Relaxed structures: Zr3RhCu2Al3

One point defect at a time was put into Zr3RhCu2Al3: Al vacancy; Zr vacancy; B interstitial. The perfect cell has 27 atoms. Its lattice was held, and the atoms relaxed.

Zr3RhCu2Al3 (P31m), relaxed in r2SCAN:
{"group": "P31m", "cell": {"a": 6.565, "c": 4.046}, "sites": [["Al", "3c", 0, 0.2458, 0.5002], ["Cu", "2b", "1/3", "2/3", 0.4998], ["Rh", "1a", 0, 0, 0], ["Zr", "3c", 0, 0.5813, 0]]}

Zr3RhCu2Al3 (P31m), relaxed in PBEsol:
{"group": "P31m", "cell": {"a": 6.533, "c": 4.008}, "sites": [["Al", "3c", 0, 0.2471, 0.5001], ["Cu", "2b", "1/3", "2/3", 0.5], ["Rh", "1a", 0, 0, 0.9999], ["Zr", "3c", 0, 0.5809, 0.9999]]}

Zr3RhCu2Al3 (P31m), relaxed in r2SCAN+D3(BJ)-ATM:
{"group": "P31m", "cell": {"a": 6.545, "c": 4.032}, "sites": [["Al", "3c", 0, 0.2459, 0.5001], ["Cu", "2b", "1/3", "2/3", 0.4997], ["Rh", "1a", 0, 0, 0.9998], ["Zr", "3c", 0, 0.5808, 0.0001]]}

A neutral Al vacancy in Zr3RhCu2Al3 (P31m), 27-atom cell, relaxed in r2SCAN:
26
Lattice="-3.2824 5.6852 4.0459 -3.2824 -5.6852 4.0459 6.5647 0 4.0459" pbc="T T T"
Rh 0.008 -0.014 0.086
Al -0.794 -1.44 2.039
Al 1.644 -0.032 2.039
Zr 1.389 -2.406 4.046
Zr -2.741 -0.007 4.016
Rh -0.003 0.006 3.975
Zr 1.377 2.371 4.016
Zr -1.919 3.323 4.048
Zr -1.911 -3.324 4.065
Zr 3.834 -0.007 4.065
Al -0.799 -1.39 6.032
Al 1.604 -0.003 6.032
Al -0.806 1.395 6.032
Al 2.471 -4.28 6.109
Cu 0.003 -3.788 6.069
Cu 3.279 -1.897 6.069
Cu -3.292 -1.818 6.054
Cu -3.282 1.841 6.078
Cu 3.22 1.942 6.054
Cu 0.047 3.763 6.078
Zr 1.346 -2.331 8.094
Zr -2.732 -0.009 8.102
Rh 0.002 -0.004 8.082
Zr 1.374 2.361 8.102
Al -0.802 -1.359 10.137
Al 1.578 0.016 10.137

A neutral Al vacancy in Zr3RhCu2Al3 (P31m), 27-atom cell, relaxed in PBEsol:
26
Lattice="-3.2665 5.6577 4.0081 -3.2665 -5.6577 4.0081 6.533 0 4.0081" pbc="T T T"
Rh 0.003 -0.005 0.072
Al -0.797 -1.422 2.018
Al 1.63 -0.021 2.018
Rh -0.009 0.015 3.948
Zr -1.902 -3.305 4.023
Zr 1.379 -2.388 4.006
Zr -2.734 -0.01 3.988
Zr 3.813 -0.005 4.023
Zr 1.375 2.362 3.988
Zr -1.904 3.298 4.014
Al 2.457 -4.255 6.041
Cu 0.003 -3.769 6.008
Cu 3.262 -1.887 6.008
Cu -3.285 -1.84 6
Al -0.802 -1.39 5.978
Al 1.605 -0.001 5.978
Al -0.807 1.398 5.986
Cu -3.269 1.842 6.023
Cu 3.236 1.925 6
Cu 0.039 3.752 6.023
Zr 1.347 -2.333 8.016
Zr -2.726 -0.013 8.022
Rh 0.004 -0.007 8.006
Zr 1.375 2.354 8.022
Al -0.801 -1.363 10.041
Al 1.581 0.012 10.041

A neutral Al vacancy in Zr3RhCu2Al3 (P31m), 27-atom cell, relaxed in r2SCAN+D3(BJ)-ATM:
26
Lattice="-3.2724 5.6679 4.0319 -3.2724 -5.6679 4.0319 6.5447 0 4.0319" pbc="T T T"
Rh 0.004 -0.008 0.093
Al -0.793 -1.438 2.033
Al 1.642 -0.032 2.033
Zr 1.386 -2.401 4.029
Zr -2.74 -0.006 4
Rh -0.009 0.015 3.954
Zr 1.376 2.37 4
Zr -1.91 3.308 4.036
Zr -1.906 -3.312 4.054
Zr 3.821 -0.005 4.054
Cu 0.005 -3.776 6.047
Cu 3.268 -1.893 6.047
Cu -3.283 -1.816 6.034
Al -0.795 -1.385 6.006
Al 1.597 -0.004 6.006
Al -0.804 1.392 6.011
Cu 3.214 1.935 6.034
Al 2.464 -4.268 6.087
Cu -3.274 1.832 6.058
Cu 0.05 3.751 6.058
Zr 1.344 -2.328 8.066
Zr -2.725 -0.011 8.073
Rh 0.003 -0.005 8.053
Zr 1.372 2.355 8.073
Al -0.798 -1.355 10.106
Al 1.572 0.013 10.106

A neutral Zr vacancy in Zr3RhCu2Al3 (P31m), 27-atom cell, relaxed in r2SCAN:
26
Lattice="-3.2824 5.6852 4.0459 -3.2824 -5.6852 4.0459 6.5647 0 4.0459" pbc="T T T"
Al -0.822 -1.386 2.031
Al 1.612 0.019 2.031
Al -0.819 1.419 1.978
Zr -1.922 -3.289 4.041
Zr 1.354 -2.345 4.048
Zr -2.747 0.033 4.027
Rh 0.002 -0.003 4.044
Zr 3.809 0.02 4.041
Zr 1.345 2.396 4.027
Rh -3.267 5.659 4.047
Zr -1.903 3.296 4.082
Cu 0.021 -3.767 6.03
Cu 3.252 -1.901 6.03
Al -0.832 -1.389 6.03
Al 1.619 0.026 6.03
Cu -3.306 -1.889 6.092
Al -0.795 1.376 6.095
Cu -3.262 1.904 6.091
Cu 3.29 1.919 6.092
Cu -0.018 3.777 6.091
Rh 0.09 -0.155 8.072
Zr -2.697 0.014 8.115
Zr 1.336 2.342 8.115
Al -0.817 -1.398 10.138
Al 1.619 0.009 10.138
Al -0.797 1.381 10.116

A neutral Zr vacancy in Zr3RhCu2Al3 (P31m), 27-atom cell, relaxed in PBEsol:
26
Lattice="-3.2665 5.6577 4.0081 -3.2665 -5.6577 4.0081 6.533 0 4.0081" pbc="T T T"
Al -0.821 1.423 1.943
Al -0.814 -1.39 2.01
Al 1.611 0.01 2.01
Zr -1.903 -3.271 4.002
Zr 1.356 -2.349 4.015
Zr -2.731 0.031 3.992
Rh 0.002 -0.003 4.007
Zr 3.784 0.013 4.002
Zr 1.339 2.38 3.992
Zr -1.889 3.272 4.028
Rh -3.248 5.626 4.006
Al 2.46 -4.26 6.041
Cu 0.012 -3.755 5.982
Cu -3.281 -1.879 6.032
Cu 3.246 -1.888 5.982
Al -0.818 -1.394 5.988
Al 1.616 0.012 5.988
Al -0.798 1.381 6.032
Cu -3.248 1.893 6.029
Cu 3.268 1.902 6.032
Cu -0.016 3.759 6.029
Rh 0.061 -0.106 8.003
Zr -2.693 0.016 8.037
Zr 1.333 2.34 8.037
Al -0.815 -1.4 10.034
Al 1.62 0.006 10.034

A neutral Zr vacancy in Zr3RhCu2Al3 (P31m), 27-atom cell, relaxed in r2SCAN+D3(BJ)-ATM:
26
Lattice="-3.2724 5.6679 4.0319 -3.2724 -5.6679 4.0319 6.5447 0 4.0319" pbc="T T T"
Al -0.825 -1.381 2.024
Al 1.609 0.024 2.024
Al -0.819 1.419 1.969
Zr -1.919 -3.276 4.024
Zr 1.346 -2.331 4.035
Zr -2.747 0.034 4.014
Rh -0.003 0.005 4.028
Zr 3.797 0.024 4.024
Zr 1.344 2.396 4.014
Rh -3.257 5.642 4.034
Zr -1.895 3.282 4.076
Cu 0.025 -3.748 6.011
Cu 3.233 -1.896 6.011
Al -0.835 -1.386 6.002
Al 1.618 0.03 6.002
Cu -3.303 -1.884 6.065
Al -4.927 0.008 6.078
Al -0.79 1.369 6.085
Cu -3.25 1.899 6.073
Cu 3.284 1.918 6.065
Cu -0.019 3.764 6.073
Al 2.456 4.271 6.078
Rh 0.109 -0.189 8.041
Zr -2.686 0.014 8.09
Zr 1.331 2.333 8.09
Al -0.791 1.371 10.072

A neutral B interstitial in Zr3RhCu2Al3 (P31m), 27-atom cell, relaxed in r2SCAN:
28
Lattice="-3.2824 5.6852 4.0459 -3.2824 -5.6852 4.0459 6.5647 0 4.0459" pbc="T T T"
Al -0.84 -1.347 2.037
Al 1.598 0 1.974
Al -0.84 1.347 2.037
Zr 3.856 0 3.787
Zr 1.394 -2.358 4.034
Zr 1.394 2.358 4.034
Zr -1.913 -3.301 4.077
Rh 0.069 0 4.083
Zr -1.913 3.301 4.077
Zr -2.723 0 4.318
Cu 0.005 -3.758 6.016
Cu 0.005 3.758 6.016
Cu -3.315 -1.963 6.118
Cu 3.291 -1.905 6.058
Al -0.77 -1.408 6.095
Al 1.657 0 6.08
B 3.857 0 6.082
Al -0.77 1.408 6.095
Cu 3.291 1.905 6.058
Cu -3.315 1.963 6.118
Zr 1.401 -2.379 8.073
Zr -2.719 0 8.079
Rh 0.052 0 8.092
Zr 1.401 2.379 8.073
Al -0.773 -1.427 10.077
Al -0.773 1.427 10.077
Al 1.599 0 10.158
Rh 0.014 0 12.104

A neutral B interstitial in Zr3RhCu2Al3 (P31m), 27-atom cell, relaxed in PBEsol:
28
Lattice="-3.2665 5.6577 4.0081 -3.2665 -5.6577 4.0081 6.533 0 4.0081" pbc="T T T"
Al 1.597 0 1.949
Al -0.835 -1.351 2.022
Al -0.835 1.351 2.022
Zr 3.831 0 3.743
Zr -1.91 -3.281 4.041
Zr 1.392 -2.346 3.994
Rh 0.068 0 4.047
Zr 1.392 2.346 3.994
Zr -1.91 3.281 4.041
Zr -2.712 0 4.284
Cu 0.005 -3.739 5.952
Cu 3.275 -1.896 6.001
Al -0.773 -1.408 6.038
Al 1.659 0 6.024
B 3.854 0 6.023
Al -0.773 1.408 6.038
Cu 3.275 1.896 6.001
Cu 0.005 3.739 5.952
Cu -3.301 -1.952 6.068
Al -4.935 0 6.061
Cu -3.301 1.952 6.068
Zr 1.397 -2.371 7.999
Zr -2.703 0 8.002
Rh 0.053 0 8.015
Zr 1.397 2.371 7.999
Al -0.775 -1.428 9.98
Al -0.775 1.428 9.98
Rh 0 0 11.992

A neutral B interstitial in Zr3RhCu2Al3 (P31m), 27-atom cell, relaxed in r2SCAN+D3(BJ)-ATM:
28
Lattice="-3.2724 5.6679 4.0319 -3.2724 -5.6679 4.0319 6.5447 0 4.0319" pbc="T T T"
Al -0.836 -1.344 2.03
Al 1.593 0 1.966
Al -0.836 1.344 2.03
Zr 3.839 0 3.771
Zr 1.392 -2.353 4.02
Zr 1.392 2.353 4.02
Zr -1.907 -3.286 4.063
Rh 0.067 0 4.07
Zr -1.907 3.286 4.063
Zr -2.722 0 4.308
Cu 0.005 -3.747 5.994
Cu 3.281 -1.899 6.037
Cu 3.281 1.899 6.037
Cu 0.005 3.747 5.994
Cu -3.305 -1.957 6.097
Al -0.768 -1.405 6.074
Al 1.655 0 6.059
B 3.85 0 6.061
Al -0.768 1.405 6.074
Cu -3.305 1.957 6.097
Zr 1.399 -2.375 8.046
Zr 1.399 2.375 8.046
Zr -2.715 0 8.052
Rh 0.052 0 8.062
Al -0.771 -1.423 10.041
Al -0.771 1.423 10.041
Al 1.593 0 10.124
Rh 0.011 0 12.062
